Relaxed structures: Ba2MnNiO6

In Ba2MnNiO6, every Mn atom was replaced by V, Cr or Fe. Each began in the structure of Ba2MnNiO6, and the atoms and the lattice relaxed within its symmetry.

Ba2MnNiO6 (P4/mmm), spin-polarized, relaxed in PBE (VASP):
{"group": "P4/mmm", "cell": {"a": 3.929, "c": 8.105}, "sites": [["Ba", "2g", 0, 0, 0.2516], ["Mn", "1c", 0.5, 0.5, 0], ["Ni", "1d", 0.5, 0.5, 0.5], ["O", "2e", 0, 0.5, 0.5], ["O", "2f", 0, 0.5, 0], ["O", "2h", 0.5, 0.5, 0.2338]]}

Ba2CrNiO6 (P4/mmm), spin-polarized, unstable to distortion according to a learned potential, relaxed in PBE (VASP):
{"group": "P4/mmm", "cell": {"a": 3.832, "c": 8.909}, "sites": [["Ba", "2g", 0, 0, 0.2608], ["Cr", "1c", 0.5, 0.5, 0], ["Ni", "1d", 0.5, 0.5, 0.5], ["O", "2e", 0, 0.5, 0.5], ["O", "2f", 0, 0.5, 0], ["O", "2h", 0.5, 0.5, 0.2013]]}
